Crystal record: Ti3Nb3Rh4Cu4Al2 (Fmm2)

Ti3Nb3Rh4Cu4Al2 was built from Ti3Co2Cu2Al (Pmm2; itself made from TiCu by substitution) by replacing Co by Rh, then replacing 50% of the Ti by Nb in an ordered pattern.

We optimised the atoms and lattice with plane-wave r2SCAN in VASP, keeping the symmetry. We then ran LDA (GPAW) on the result. For comparison we relaxed it with the machine-learned potential PET-OMAD-S.

Computing times, on virtual CPUs of a shared Intel Xeon server
Method | k-points | One run
r2SCAN (VASP) | 5×5×5 | not given
r2SCAN (GPAW) | 5×5×5 | 25 min on 8 CPUs
LDA (GPAW) | 5×5×5 | 6.8 min on 4 CPUs
SCAN (VASP) | 5×5×5 | not given
mBEEF (VASP) | 5×5×5 | not given
PET-OMAD-S | n/a | under 1 s on 1 CPU
One run is the wall time to compute the 16-atom cell from scratch, at fixed geometry with those k-points, plus any analysis of its bands, orbitals and charges, which differs between methods.

The density of states is a broadened average over interpolated bands, and can be 20% or more from the value at the Fermi level itself.

Property | Method and value
Formation energy (eV/atom) | r2SCAN gives −0.346, PET-OMAD-S gives −0.329
Volume per atom (Å³) | r2SCAN gives 14.73, PET-OMAD-S gives 14.49
Bulk modulus (GPa) | PET-OMAD-S gives 162
Density of states within 0.4 eV of E_F (states/eV per atom) | r2SCAN gives 0.72, LDA gives 0.78

It has no band gap in r2SCAN.

At 0 K, PET-OMAD-S finds no imaginary vibration in a supercell of 64 atoms.

data_Ti3Nb3Rh4Cu4Al2
_symmetry_space_group_name_H-M 'Fmm2'
_symmetry_Int_Tables_number 42
_cell_length_a 8.54
_cell_length_b 8.756
_cell_length_c 12.607
_cell_angle_alpha 90
_cell_angle_beta 90
_cell_angle_gamma 90
loop_
_atom_site_label
_atom_site_fract_x
_atom_site_fract_y
_atom_site_fract_z
Al1 0.25 0.25 0.4235
Nb1 0 0.2497 0.0709
Nb2 0 0 0.9281
Ti1 0 0 0.4275
Ti2 0.2504 0 0.0694
Rh1 0 0 0.1781
Rh2 0 0 0.679
Rh3 0.2438 0 0.319
Cu1 0 0.247 0.3087
Cu2 0.25 0.25 0.2021